Relaxed structures: Ga6PAs5

In Ga6PAs5, one Ga atom in 12 (site 3 of 4) was replaced by Al, Ge or Pb. All runs used one cell of 24 atoms, in which the atoms and the lattice relaxed.

Al substituting for Ga (site 3 of 4) in Ga6PAs5 (Pmm2), 1 in 12, relaxed in r2SCAN:
{"group": "Amm2", "cell": {"a": 11.956, "b": 7.964, "c": 11.251}, "sites": [["Al", "2a", 0, 0, 0.5013], ["As", "4c", 0.169, 0, 0.125], ["As", "4c", 0.1693, 0, 0.6248], ["As", "4d", 0, 0.2498, 0.3753], ["As", "8f", 0.3364, 0.2499, 0.3749], ["Ga", "2a", 0, 0, 0.0009], ["Ga", "4c", 0.3389, 0, 0.0016], ["Ga", "4c", 0.3392, 0, 0.5017], ["Ga", "4e", 0.5, 0.25, 0.2435], ["Ga", "8f", 0.168, 0.2498, 0.7512], ["P", "2b", 0.5, 0, 0.1249], ["P", "2b", 0.5, 0, 0.6249]]}

Al substituting for Ga (site 3 of 4) in Ga6PAs5 (Pmm2), 1 in 12, relaxed in PBEsol:
{"group": "Amm2", "cell": {"a": 11.943, "b": 7.952, "c": 11.23}, "sites": [["Al", "2a", 0, 0, 0.5014], ["As", "4c", 0.1692, 0, 0.1249], ["As", "4c", 0.1697, 0, 0.6248], ["As", "4d", 0, 0.25, 0.8752], ["As", "8f", 0.3366, 0.2499, 0.3749], ["Ga", "2a", 0, 0, 0.001], ["Ga", "4c", 0.3392, 0, 0.0017], ["Ga", "4c", 0.3395, 0, 0.5017], ["Ga", "4e", 0.5, 0.25, 0.2432], ["Ga", "8f", 0.1681, 0.2498, 0.7513], ["P", "2b", 0.5, 0, 0.125], ["P", "2b", 0.5, 0, 0.625]]}

Ge substituting for Ga (site 3 of 4) in Ga6PAs5 (Pmm2), 1 in 12, relaxed in r2SCAN:
{"group": "Amm2", "cell": {"a": 12.057, "b": 7.991, "c": 11.273}, "sites": [["As", "4c", 0.1698, 0, 0.125], ["As", "4c", 0.1726, 0, 0.6255], ["As", "4d", 0, 0.2452, 0.8739], ["As", "8f", 0.3372, 0.2498, 0.8746], ["Ga", "2a", 0, 0, 0.0045], ["Ga", "4c", 0.3398, 0, 0.0015], ["Ga", "4c", 0.3413, 0, 0.5007], ["Ga", "4e", 0.5, 0.2496, 0.7428], ["Ga", "8f", 0.1694, 0.2489, 0.2519], ["Ge", "2a", 0, 0, 0.5016], ["P", "2b", 0.5, 0, 0.1247], ["P", "2b", 0.5, 0, 0.6246]]}

Ge substituting for Ga (site 3 of 4) in Ga6PAs5 (Pmm2), 1 in 12, relaxed in PBEsol:
{"group": "Amm2", "cell": {"a": 12.039, "b": 7.979, "c": 11.253}, "sites": [["As", "4c", 0.1701, 0, 0.1249], ["As", "4c", 0.1722, 0, 0.6255], ["As", "4d", 0, 0.2452, 0.8742], ["As", "8f", 0.3374, 0.2496, 0.8744], ["Ga", "2a", 0, 0, 0.0051], ["Ga", "4c", 0.3401, 0, 0.0015], ["Ga", "4c", 0.3413, 0, 0.5005], ["Ga", "4e", 0.5, 0.2496, 0.7423], ["Ga", "8f", 0.1693, 0.2488, 0.2521], ["Ge", "2a", 0, 0, 0.5016], ["P", "2b", 0.5, 0, 0.1249], ["P", "2b", 0.5, 0, 0.6245]]}

Pb substituting for Ga (site 3 of 4) in Ga6PAs5 (Pmm2), 1 in 12, relaxed in r2SCAN:
{"group": "Amm2", "cell": {"a": 12.193, "b": 8.03, "c": 11.365}, "sites": [["As", "4c", 0.1698, 0, 0.1229], ["As", "4c", 0.1926, 0, 0.6333], ["As", "4d", 0, 0.2313, 0.8601], ["As", "8f", 0.339, 0.2479, 0.3766], ["Ga", "2a", 0, 0, 0.9998], ["Ga", "4c", 0.3402, 0, 0.0015], ["Ga", "4c", 0.3482, 0, 0.502], ["Ga", "4e", 0.5, 0.2493, 0.2443], ["Ga", "8f", 0.1743, 0.2483, 0.2512], ["P", "2b", 0.5, 0, 0.1249], ["P", "2b", 0.5, 0, 0.6288], ["Pb", "2a", 0, 0, 0.5068]]}

Pb substituting for Ga (site 3 of 4) in Ga6PAs5 (Pmm2), 1 in 12, relaxed in PBEsol:
{"group": "Amm2", "cell": {"a": 12.167, "b": 8.026, "c": 11.345}, "sites": [["As", "4c", 0.1703, 0, 0.1241], ["As", "4c", 0.1892, 0, 0.6317], ["As", "4d", 0, 0.2273, 0.8608], ["As", "8f", 0.3392, 0.2487, 0.3766], ["Ga", "2a", 0, 0, 0.0036], ["Ga", "4c", 0.3406, 0, 0.002], ["Ga", "4c", 0.3476, 0, 0.5015], ["Ga", "4e", 0.5, 0.2495, 0.2438], ["Ga", "8f", 0.1741, 0.2488, 0.2517], ["P", "2b", 0.5, 0, 0.1253], ["P", "2b", 0.5, 0, 0.6282], ["Pb", "2a", 0, 0, 0.5021]]}
